Relaxed structures: Mn3B4

In Mn3B4, every B atom was replaced by C, Al, P or Ga. Each began in the structure of Mn3B4, and the atoms and the lattice relaxed within its symmetry.

Mn3B4 (Immm), spin-polarized, relaxed in PBEsol (VASP):
{"group": "Immm", "cell": {"a": 2.917, "b": 2.935, "c": 12.632}, "sites": [["B", "4i", 0, 0, 0.4326], ["B", "4j", 0, 0.5, 0.3561], ["Mn", "2a", 0, 0, 0], ["Mn", "4j", 0, 0.5, 0.1859]]}

Mn3C4 (Immm), spin-polarized, unstable to distortion according to a learned potential, relaxed in PBEsol (VASP):
{"group": "Immm", "cell": {"a": 2.528, "b": 3.641, "c": 11.51}, "sites": [["C", "4i", 0, 0, 0.435], ["C", "4j", 0, 0.5, 0.1334], ["Mn", "2a", 0, 0, 0], ["Mn", "4j", 0, 0.5, 0.2994]]}

Mn3C4 (Immm), held on the lattice of Mn3B4, spin-polarized, relaxed in PBEsol (VASP):
{"group": "Immm", "cell": {"a": 2.917, "b": 2.935, "c": 12.631}, "sites": [["C", "4i", 0, 0, 0.4437], ["C", "4j", 0, 0.5, 0.3125], ["Mn", "2a", 0, 0, 0], ["Mn", "4j", 0, 0.5, 0.1593]]}
